W2CSi (Pmc21)

W2CSi was built from Ti2CSi (Pmc21; itself made from TiSi by substitution) by replacing Ti by W.

How was it computed?
r2SCAN: meta-GGA DFT, gave the structure
HSE06: hybrid DFT, relaxed for itself
PBEsol: plane-wave DFT, relaxed for itself

Computing times, on virtual CPUs of a shared AMD EPYC server
Method | k-points | One run
r2SCAN | 13×9×7 | 2.1 min on 1 CPU
PBEsol | 13×9×7 | 70 s on 1 CPU
r2SCAN+D3(BJ) | 13×9×7 | 80 s on 1 CPU
HSE06 | 11×7×6 | 83 s on 6 CPUs
One run is the wall time to compute the 8-atom cell from scratch, at fixed geometry with those k-points, plus any analysis of its bands, orbitals and charges, which differs between methods.

An atom moved by 0.8 Å as the cell relaxed, so its bonds may not be those that it was built with. The cell's proportions changed by 28% as it relaxed. The formation energy's elemental references include diamond-cubic C. HSE06 tends to make a metal's bands too wide and its moments too large, so a GGA is often nearer to measurement. The density of states is a broadened average over interpolated bands, and can be 20% or more from the value at the Fermi level itself.

Where are the atoms?
The crystal is orthorhombic (Pmc21). Its primitive cell in POSCAR format:
W2CSi
1.0
2.9496 0 0
0 4.5783 0
0 0 7.4546
C Si W
2 2 4
Direct
0.5 0.9843 0.5543
0.5 0.0157 0.0543
0 0.7264 0.4813
0 0.2736 0.9813
0 0.2735 0.6543
0.5 0.2231 0.31
0.5 0.7769 0.81
0 0.7265 0.1543

What is known of its stability?
At 0 K, PBEsol finds it unstable against strain. In r2SCAN it is unstable against its elements.

What does the calculation predict?
Property | Method and value
Formation energy (eV/atom) | r2SCAN gives 0.217, HSE06 gives 0.222, PBEsol gives 0.124
Volume per atom (Å³) | r2SCAN gives 12.58, HSE06 gives 12.49, PBEsol gives 12.46
Density of states at E_F (states/eV per atom) | r2SCAN gives 0.38, HSE06 gives 0.27, PBEsol gives 0.41
Highest phonon at Γ (cm⁻¹) | PBEsol gives 689

It has no band gap in r2SCAN, and the states at the Fermi level are mainly W d. It has none in HSE06 either.